Relaxed structures: WTiSi3C5

A uniaxial stress strained WTiSi3C5 along [11-20]. Positive strain is tensile. Indices refer to the conventional cell of the ordered crystal (P3m1). The atoms and the rest of the lattice relaxed, so that the only stress is the imposed one.

WTiSi3C5 (P3m1), relaxed in r2SCAN+D3(BJ)-ATM+SOC (our DFT code) (doubtful: the cell's symmetry or starting geometry may have kept it from a lower structure):
{"group": "P3m1", "cell": {"a": 3.121, "c": 13.434}, "sites": [["C", "1a", 0, 0, 0.5364], ["C", "1a", 0, 0, 0.9393], ["C", "1b", "1/3", "2/3", 0.1645], ["C", "1b", "1/3", "2/3", 0.7543], ["C", "1c", "2/3", "1/3", 0.3508], ["Si", "1a", 0, 0, 0.3963], ["Si", "1a", 0, 0, 0.7944], ["Si", "1c", "2/3", "1/3", 0.2092], ["Ti", "1b", "1/3", "2/3", 0.5967], ["W", "1b", "1/3", "2/3", 0.0081]]}

WTiSi3C5 (P3m1), relaxed in SCAN+rVV10 (VASP) (doubtful: the cell's symmetry or starting geometry may have kept it from a lower structure):
{"group": "P3m1", "cell": {"a": 3.122, "c": 13.439}, "sites": [["C", "1a", 0, 0, 0.5362], ["C", "1a", 0, 0, 0.9397], ["C", "1b", "1/3", "2/3", 0.1643], ["C", "1b", "1/3", "2/3", 0.7547], ["C", "1c", "2/3", "1/3", 0.3507], ["Si", "1a", 0, 0, 0.3961], ["Si", "1a", 0, 0, 0.7944], ["Si", "1c", "2/3", "1/3", 0.2088], ["Ti", "1b", "1/3", "2/3", 0.5967], ["W", "1b", "1/3", "2/3", 0.0083]]}

WTiSi3C5 (P3m1), relaxed in HISS (our DFT code) (doubtful: the cell's symmetry or starting geometry may have kept it from a lower structure):
{"group": "P3m1", "cell": {"a": 3.111, "c": 13.364}, "sites": [["C", "1a", 0, 0, 0.5373], ["C", "1a", 0, 0, 0.9399], ["C", "1b", "1/3", "2/3", 0.1647], ["C", "1b", "1/3", "2/3", 0.7538], ["C", "1c", "2/3", "1/3", 0.3511], ["Si", "1a", 0, 0, 0.3961], ["Si", "1a", 0, 0, 0.7946], ["Si", "1c", "2/3", "1/3", 0.2089], ["Ti", "1b", "1/3", "2/3", 0.596], ["W", "1b", "1/3", "2/3", 0.0077]]}

WTiSi3C5 (P3m1), -0.8% uniaxial strain along [11-20], relaxed in r2SCAN (our DFT code) (doubtful: the cells may differ in a second way, such as a distortion that only some of them made, so their differences needn't come from the stated change):
{"group": "Cm", "cell": {"a": 5.443, "b": 3.104, "c": 13.473, "beta": 90.41}, "sites": [["C", "2a", 0.0026, 0, 0.4637], ["C", "2a", 0.0048, 0, 0.0607], ["C", "2a", 0.148, 0.5, 0.2457], ["C", "2a", 0.1706, 0.5, 0.8356], ["C", "2a", 0.3371, 0, 0.6492], ["Si", "2a", 0.0038, 0, 0.6038], ["Si", "2a", 0.3375, 0, 0.7909], ["Si", "2a", 0.4815, 0.5, 0.2052], ["Ti", "2a", 0.1681, 0.5, 0.4031], ["W", "2a", 0.1794, 0.5, 0.992]]}

WTiSi3C5 (P3m1), -0.8% uniaxial strain along [11-20], relaxed in PBEsol (our DFT code) (doubtful: the cells may differ in a second way, such as a distortion that only some of them made, so their differences needn't come from the stated change):
{"group": "Cm", "cell": {"a": 5.424, "b": 3.093, "c": 13.459, "beta": 90.41}, "sites": [["C", "2a", 0.005, 0, 0.4634], ["C", "2a", 0.0051, 0, 0.061], ["C", "2a", 0.1432, 0.5, 0.246], ["C", "2a", 0.1715, 0.5, 0.8363], ["C", "2a", 0.3385, 0, 0.6492], ["Si", "2a", 0.0054, 0, 0.6035], ["Si", "2a", 0.3385, 0, 0.7909], ["Si", "2a", 0.4767, 0.5, 0.2056], ["Ti", "2a", 0.1699, 0.5, 0.4023], ["W", "2a", 0.1796, 0.5, 0.9916]]}

WTiSi3C5 (P3m1), -0.8% uniaxial strain along [11-20], relaxed in r2SCAN+D3(BJ)-ATM+SOC (our DFT code) (doubtful: the cells may differ in a second way, such as a distortion that only some of them made, so their differences needn't come from the stated change):
{"group": "Cm", "cell": {"a": 5.426, "b": 3.096, "c": 13.447, "beta": 90.33}, "sites": [["C", "2a", 0.0028, 0, 0.4638], ["C", "2a", 0.0041, 0, 0.061], ["C", "2a", 0.1501, 0.5, 0.2458], ["C", "2a", 0.1697, 0.5, 0.8355], ["C", "2a", 0.3367, 0, 0.6492], ["Si", "2a", 0.0036, 0, 0.6037], ["Si", "2a", 0.3368, 0, 0.7908], ["Si", "2a", 0.4835, 0.5, 0.2054], ["Ti", "2a", 0.1686, 0.5, 0.403], ["W", "2a", 0.1775, 0.5, 0.9918]]}

WTiSi3C5 (P3m1), -0.8% uniaxial strain along [11-20], relaxed in SCAN+rVV10 (VASP) (doubtful: the cells may differ in a second way, such as a distortion that only some of them made, so their differences needn't come from the stated change):
{"group": "Cm", "cell": {"a": 5.428, "b": 3.097, "c": 13.452, "beta": 90.13}, "sites": [["C", "2a", 0.0002, 0, 0.0608], ["C", "2a", 0.0097, 0, 0.464], ["C", "2a", 0.142, 0.5, 0.2454], ["C", "2a", 0.17, 0.5, 0.8357], ["C", "2a", 0.3397, 0, 0.6494], ["Si", "2a", 0.0071, 0, 0.604], ["Si", "2a", 0.3376, 0, 0.7913], ["Si", "2a", 0.4762, 0.5, 0.2052], ["Ti", "2a", 0.1748, 0.5, 0.4025], ["W", "2a", 0.1759, 0.5, 0.9918]]}

WTiSi3C5 (P3m1), -0.8% uniaxial strain along [11-20], relaxed in HSE06 (our DFT code) (doubtful: the cells may differ in a second way, such as a distortion that only some of them made, so their differences needn't come from the stated change):
{"group": "Cm", "cell": {"a": 5.428, "b": 3.097, "c": 13.442, "beta": 90.54}, "sites": [["C", "2a", 0.0022, 0, 0.463], ["C", "2a", 0.0075, 0, 0.0607], ["C", "2a", 0.1438, 0.5, 0.2466], ["C", "2a", 0.1721, 0.5, 0.8357], ["C", "2a", 0.3376, 0, 0.6489], ["Si", "2a", 0.0042, 0, 0.6038], ["Si", "2a", 0.3387, 0, 0.7909], ["Si", "2a", 0.4773, 0.5, 0.2053], ["Ti", "2a", 0.1669, 0.5, 0.4031], ["W", "2a", 0.183, 0.5, 0.9919]]}

WTiSi3C5 (P3m1), -0.8% uniaxial strain along [11-20], relaxed in HISS (our DFT code) (doubtful: the cells may differ in a second way, such as a distortion that only some of them made, so their differences needn't come from the stated change):
{"group": "Cm", "cell": {"a": 5.41, "b": 3.087, "c": 13.379, "beta": 90.54}, "sites": [["C", "2a", 0.0004, 0, 0.4629], ["C", "2a", 0.0095, 0, 0.0607], ["C", "2a", 0.1453, 0.5, 0.2466], ["C", "2a", 0.1715, 0.5, 0.8353], ["C", "2a", 0.3364, 0, 0.6488], ["Si", "2a", 0.003, 0, 0.6039], ["Si", "2a", 0.3381, 0, 0.7909], ["Si", "2a", 0.4788, 0.5, 0.2053], ["Ti", "2a", 0.1657, 0.5, 0.4036], ["W", "2a", 0.1847, 0.5, 0.9921]]}

WTiSi3C5 (P3m1), -1.6% uniaxial strain along [11-20], relaxed in r2SCAN (our DFT code) (doubtful: the cells may differ in a second way, such as a distortion that only some of them made, so their differences needn't come from the stated change):
{"group": "Cm", "cell": {"a": 5.454, "b": 3.079, "c": 13.491, "beta": 90.5}, "sites": [["C", "2a", 0.0036, 0, 0.0609], ["C", "2a", 0.0041, 0, 0.464], ["C", "2a", 0.1469, 0.5, 0.2458], ["C", "2a", 0.1696, 0.5, 0.8356], ["C", "2a", 0.3373, 0, 0.6493], ["Si", "2a", 0.0046, 0, 0.6038], ["Si", "2a", 0.3373, 0, 0.7908], ["Si", "2a", 0.4795, 0.5, 0.2051], ["Ti", "2a", 0.1702, 0.5, 0.4029], ["W", "2a", 0.1802, 0.5, 0.9918]]}

WTiSi3C5 (P3m1), -1.6% uniaxial strain along [11-20], relaxed in PBEsol (our DFT code) (doubtful: the cells may differ in a second way, such as a distortion that only some of them made, so their differences needn't come from the stated change):
{"group": "Cm", "cell": {"a": 5.435, "b": 3.068, "c": 13.478, "beta": 90.46}, "sites": [["C", "2a", 0.0035, 0, 0.0612], ["C", "2a", 0.0071, 0, 0.4637], ["C", "2a", 0.142, 0.5, 0.2462], ["C", "2a", 0.1703, 0.5, 0.8362], ["C", "2a", 0.3387, 0, 0.6493], ["Si", "2a", 0.0064, 0, 0.6036], ["Si", "2a", 0.3384, 0, 0.7907], ["Si", "2a", 0.4746, 0.5, 0.2055], ["Ti", "2a", 0.1726, 0.5, 0.4021], ["W", "2a", 0.1798, 0.5, 0.9914]]}

WTiSi3C5 (P3m1), -1.6% uniaxial strain along [11-20], relaxed in r2SCAN+D3(BJ)-ATM+SOC (our DFT code) (doubtful: the cells may differ in a second way, such as a distortion that only some of them made, so their differences needn't come from the stated change):
{"group": "Cm", "cell": {"a": 5.437, "b": 3.071, "c": 13.465, "beta": 90.41}, "sites": [["C", "2a", 0.0033, 0, 0.0612], ["C", "2a", 0.0043, 0, 0.464], ["C", "2a", 0.1487, 0.5, 0.246], ["C", "2a", 0.1687, 0.5, 0.8354], ["C", "2a", 0.3368, 0, 0.6492], ["Si", "2a", 0.0044, 0, 0.6038], ["Si", "2a", 0.3366, 0, 0.7907], ["Si", "2a", 0.4812, 0.5, 0.2053], ["Ti", "2a", 0.1707, 0.5, 0.4028], ["W", "2a", 0.1786, 0.5, 0.9916]]}

WTiSi3C5 (P3m1), -1.6% uniaxial strain along [11-20], relaxed in SCAN+rVV10 (VASP) (doubtful: the cells may differ in a second way, such as a distortion that only some of them made, so their differences needn't come from the stated change):
{"group": "Cm", "cell": {"a": 5.44, "b": 3.072, "c": 13.47, "beta": 90.29}, "sites": [["C", "2a", 0.0093, 0, 0.4642], ["C", "2a", 0.1434, 0.5, 0.2456], ["C", "2a", 0.1691, 0.5, 0.8356], ["C", "2a", 0.3392, 0, 0.6494], ["C", "2a", 0.4996, 0.5, 0.061], ["Si", "2a", 0.007, 0, 0.604], ["Si", "2a", 0.3373, 0, 0.7911], ["Si", "2a", 0.4765, 0.5, 0.2051], ["Ti", "2a", 0.1751, 0.5, 0.4025], ["W", "2a", 0.1769, 0.5, 0.9915]]}

WTiSi3C5 (P3m1), -1.6% uniaxial strain along [11-20], relaxed in HSE06 (our DFT code) (doubtful: the cells may differ in a second way, such as a distortion that only some of them made, so their differences needn't come from the stated change):
{"group": "Cm", "cell": {"a": 5.439, "b": 3.072, "c": 13.46, "beta": 90.6}, "sites": [["C", "2a", 0.0036, 0, 0.4633], ["C", "2a", 0.0063, 0, 0.0609], ["C", "2a", 0.143, 0.5, 0.2467], ["C", "2a", 0.171, 0.5, 0.8356], ["C", "2a", 0.3376, 0, 0.649], ["Si", "2a", 0.0049, 0, 0.6039], ["Si", "2a", 0.3385, 0, 0.7908], ["Si", "2a", 0.4756, 0.5, 0.2052], ["Ti", "2a", 0.169, 0.5, 0.403], ["W", "2a", 0.1837, 0.5, 0.9917]]}

WTiSi3C5 (P3m1), -1.6% uniaxial strain along [11-20], relaxed in HISS (our DFT code) (doubtful: the cells may differ in a second way, such as a distortion that only some of them made, so their differences needn't come from the stated change):
{"group": "Cm", "cell": {"a": 5.421, "b": 3.062, "c": 13.397, "beta": 90.62}, "sites": [["C", "2a", 0.0019, 0, 0.4632], ["C", "2a", 0.0082, 0, 0.0609], ["C", "2a", 0.1447, 0.5, 0.2467], ["C", "2a", 0.1705, 0.5, 0.8352], ["C", "2a", 0.3365, 0, 0.6489], ["Si", "2a", 0.0036, 0, 0.6039], ["Si", "2a", 0.3379, 0, 0.7908], ["Si", "2a", 0.4772, 0.5, 0.2052], ["Ti", "2a", 0.1677, 0.5, 0.4034], ["W", "2a", 0.1852, 0.5, 0.9919]]}

WTiSi3C5 (P3m1), -2.4% uniaxial strain along [11-20], relaxed in r2SCAN (our DFT code) (doubtful: the cells may differ in a second way, such as a distortion that only some of them made, so their differences needn't come from the stated change):
{"group": "Cm", "cell": {"a": 5.465, "b": 3.054, "c": 13.508, "beta": 90.56}, "sites": [["C", "2a", 0.0021, 0, 0.0611], ["C", "2a", 0.0056, 0, 0.4642], ["C", "2a", 0.1463, 0.5, 0.2459], ["C", "2a", 0.1686, 0.5, 0.8355], ["C", "2a", 0.3374, 0, 0.6493], ["Si", "2a", 0.0054, 0, 0.6039], ["Si", "2a", 0.3371, 0, 0.7907], ["Si", "2a", 0.4781, 0.5, 0.205], ["Ti", "2a", 0.1723, 0.5, 0.4027], ["W", "2a", 0.1805, 0.5, 0.9916]]}

WTiSi3C5 (P3m1), -2.4% uniaxial strain along [11-20], relaxed in PBEsol (our DFT code) (doubtful: the cells may differ in a second way, such as a distortion that only some of them made, so their differences needn't come from the stated change):
{"group": "Cm", "cell": {"a": 5.446, "b": 3.043, "c": 13.496, "beta": 90.5}, "sites": [["C", "2a", 0.0016, 0, 0.0614], ["C", "2a", 0.0091, 0, 0.464], ["C", "2a", 0.1411, 0.5, 0.2463], ["C", "2a", 0.1691, 0.5, 0.8362], ["C", "2a", 0.3389, 0, 0.6494], ["Si", "2a", 0.0074, 0, 0.6036], ["Si", "2a", 0.3382, 0, 0.7906], ["Si", "2a", 0.4728, 0.5, 0.2054], ["Ti", "2a", 0.1753, 0.5, 0.4019], ["W", "2a", 0.1797, 0.5, 0.9913]]}

WTiSi3C5 (P3m1), -2.4% uniaxial strain along [11-20], relaxed in r2SCAN+D3(BJ)-ATM+SOC (our DFT code) (doubtful: the cells may differ in a second way, such as a distortion that only some of them made, so their differences needn't come from the stated change):
{"group": "Cm", "cell": {"a": 5.448, "b": 3.046, "c": 13.482, "beta": 90.48}, "sites": [["C", "2a", 0.002, 0, 0.0614], ["C", "2a", 0.0059, 0, 0.4643], ["C", "2a", 0.1477, 0.5, 0.2461], ["C", "2a", 0.1676, 0.5, 0.8354], ["C", "2a", 0.337, 0, 0.6493], ["Si", "2a", 0.0052, 0, 0.6038], ["Si", "2a", 0.3365, 0, 0.7905], ["Si", "2a", 0.4793, 0.5, 0.2052], ["Ti", "2a", 0.1729, 0.5, 0.4026], ["W", "2a", 0.1793, 0.5, 0.9914]]}

WTiSi3C5 (P3m1), -2.4% uniaxial strain along [11-20], relaxed in SCAN+rVV10 (VASP) (doubtful: the cells may differ in a second way, such as a distortion that only some of them made, so their differences needn't come from the stated change):
{"group": "Cm", "cell": {"a": 5.45, "b": 3.047, "c": 13.486, "beta": 90.44}, "sites": [["C", "2a", 0.0084, 0, 0.4644], ["C", "2a", 0.1435, 0.5, 0.2457], ["C", "2a", 0.1687, 0.5, 0.8355], ["C", "2a", 0.3389, 0, 0.6494], ["C", "2a", 0.4999, 0.5, 0.0611], ["Si", "2a", 0.0071, 0, 0.604], ["Si", "2a", 0.3376, 0, 0.791], ["Si", "2a", 0.4755, 0.5, 0.2051], ["Ti", "2a", 0.1749, 0.5, 0.4023], ["W", "2a", 0.1788, 0.5, 0.9913]]}

WTiSi3C5 (P3m1), -2.4% uniaxial strain along [11-20], relaxed in HSE06 (our DFT code) (doubtful: the cells may differ in a second way, such as a distortion that only some of them made, so their differences needn't come from the stated change):
{"group": "Cm", "cell": {"a": 5.449, "b": 3.047, "c": 13.477, "beta": 90.65}, "sites": [["C", "2a", 0.0051, 0, 0.0611], ["C", "2a", 0.0053, 0, 0.4635], ["C", "2a", 0.1422, 0.5, 0.2468], ["C", "2a", 0.1699, 0.5, 0.8356], ["C", "2a", 0.3377, 0, 0.649], ["Si", "2a", 0.0056, 0, 0.6039], ["Si", "2a", 0.3383, 0, 0.7907], ["Si", "2a", 0.4739, 0.5, 0.2051], ["Ti", "2a", 0.1712, 0.5, 0.4028], ["W", "2a", 0.1841, 0.5, 0.9915]]}

WTiSi3C5 (P3m1), -2.4% uniaxial strain along [11-20], relaxed in HISS (our DFT code) (doubtful: the cells may differ in a second way, such as a distortion that only some of them made, so their differences needn't come from the stated change):
{"group": "Cm", "cell": {"a": 5.431, "b": 3.037, "c": 13.415, "beta": 90.67}, "sites": [["C", "2a", 0.0034, 0, 0.4634], ["C", "2a", 0.007, 0, 0.061], ["C", "2a", 0.1442, 0.5, 0.2468], ["C", "2a", 0.1693, 0.5, 0.8352], ["C", "2a", 0.3364, 0, 0.6489], ["Si", "2a", 0.0043, 0, 0.604], ["Si", "2a", 0.3377, 0, 0.7907], ["Si", "2a", 0.4758, 0.5, 0.2052], ["Ti", "2a", 0.1697, 0.5, 0.4032], ["W", "2a", 0.1855, 0.5, 0.9917]]}

WTiSi3C5 (P3m1), -2.4% uniaxial strain along [11-20], other dimensions held, relaxed in r2SCAN (our DFT code) (doubtful: the cells may differ in a second way, such as a distortion that only some of them made, so their differences needn't come from the stated change):
{"group": "Cm", "cell": {"a": 5.42, "b": 3.054, "c": 13.462, "beta": 90.0}, "sites": [["C", "2a", 0.0009, 0, 0.0615], ["C", "2a", 0.0092, 0, 0.4643], ["C", "2a", 0.1411, 0.5, 0.246], ["C", "2a", 0.1687, 0.5, 0.8354], ["C", "2a", 0.3395, 0, 0.6493], ["Si", "2a", 0.0079, 0, 0.6039], ["Si", "2a", 0.3376, 0, 0.7906], ["Si", "2a", 0.4745, 0.5, 0.2051], ["Ti", "2a", 0.1753, 0.5, 0.4024], ["W", "2a", 0.1788, 0.5, 0.9915]]}

WTiSi3C5 (P3m1), -2.4% uniaxial strain along [11-20], other dimensions held, relaxed in PBEsol (our DFT code) (doubtful: the cells may differ in a second way, such as a distortion that only some of them made, so their differences needn't come from the stated change):
{"group": "Cm", "cell": {"a": 5.4, "b": 3.043, "c": 13.451, "beta": 90.0}, "sites": [["C", "2a", 0.0007, 0, 0.0618], ["C", "2a", 0.0139, 0, 0.4641], ["C", "2a", 0.1333, 0.5, 0.2464], ["C", "2a", 0.1698, 0.5, 0.8361], ["C", "2a", 0.3417, 0, 0.6494], ["Si", "2a", 0.0104, 0, 0.6036], ["Si", "2a", 0.339, 0, 0.7905], ["Si", "2a", 0.4668, 0.5, 0.2053], ["Ti", "2a", 0.1792, 0.5, 0.4016], ["W", "2a", 0.1787, 0.5, 0.9912]]}

WTiSi3C5 (P3m1), -2.4% uniaxial strain along [11-20], other dimensions held, relaxed in r2SCAN+D3(BJ)-ATM+SOC (our DFT code) (doubtful: the cells may differ in a second way, such as a distortion that only some of them made, so their differences needn't come from the stated change):
{"group": "Cm", "cell": {"a": 5.405, "b": 3.046, "c": 13.435, "beta": 90.0}, "sites": [["C", "2a", 0.001, 0, 0.0618], ["C", "2a", 0.0088, 0, 0.4643], ["C", "2a", 0.1434, 0.5, 0.2462], ["C", "2a", 0.1678, 0.5, 0.8352], ["C", "2a", 0.3387, 0, 0.6493], ["Si", "2a", 0.0072, 0, 0.6038], ["Si", "2a", 0.3368, 0, 0.7905], ["Si", "2a", 0.4765, 0.5, 0.2053], ["Ti", "2a", 0.1753, 0.5, 0.4024], ["W", "2a", 0.1777, 0.5, 0.9913]]}

WTiSi3C5 (P3m1), -2.4% uniaxial strain along [11-20], other dimensions held, relaxed in SCAN+rVV10 (VASP) (doubtful: the cells may differ in a second way, such as a distortion that only some of them made, so their differences needn't come from the stated change):
{"group": "Cm", "cell": {"a": 5.407, "b": 3.047, "c": 13.44, "beta": 90.0}, "sites": [["C", "2a", 0.0004, 0, 0.0615], ["C", "2a", 0.0089, 0, 0.4645], ["C", "2a", 0.1408, 0.5, 0.2458], ["C", "2a", 0.1692, 0.5, 0.8354], ["C", "2a", 0.3398, 0, 0.6494], ["Si", "2a", 0.0082, 0, 0.6041], ["Si", "2a", 0.3381, 0, 0.7909], ["Si", "2a", 0.4742, 0.5, 0.2051], ["Ti", "2a", 0.175, 0.5, 0.4022], ["W", "2a", 0.1786, 0.5, 0.9912]]}

WTiSi3C5 (P3m1), -2.4% uniaxial strain along [11-20], other dimensions held, relaxed in HSE06 (our DFT code) (doubtful: the cells may differ in a second way, such as a distortion that only some of them made, so their differences needn't come from the stated change):
{"group": "Cm", "cell": {"a": 5.407, "b": 3.047, "c": 13.426, "beta": 90.0}, "sites": [["C", "2a", 0.0034, 0, 0.0615], ["C", "2a", 0.0103, 0, 0.4636], ["C", "2a", 0.1346, 0.5, 0.2468], ["C", "2a", 0.1701, 0.5, 0.8356], ["C", "2a", 0.3405, 0, 0.6491], ["Si", "2a", 0.009, 0, 0.6039], ["Si", "2a", 0.339, 0, 0.7906], ["Si", "2a", 0.4683, 0.5, 0.205], ["Ti", "2a", 0.1756, 0.5, 0.4024], ["W", "2a", 0.1826, 0.5, 0.9915]]}

WTiSi3C5 (P3m1), -2.4% uniaxial strain along [11-20], other dimensions held, relaxed in HISS (our DFT code) (doubtful: the cells may differ in a second way, such as a distortion that only some of them made, so their differences needn't come from the stated change):
{"group": "Cm", "cell": {"a": 5.389, "b": 3.037, "c": 13.364, "beta": 90.0}, "sites": [["C", "2a", 0.0055, 0, 0.0614], ["C", "2a", 0.0077, 0, 0.4635], ["C", "2a", 0.1377, 0.5, 0.2469], ["C", "2a", 0.1693, 0.5, 0.8351], ["C", "2a", 0.3389, 0, 0.649], ["Si", "2a", 0.0073, 0, 0.604], ["Si", "2a", 0.3381, 0, 0.7906], ["Si", "2a", 0.4712, 0.5, 0.2051], ["Ti", "2a", 0.1735, 0.5, 0.4029], ["W", "2a", 0.184, 0.5, 0.9916]]}
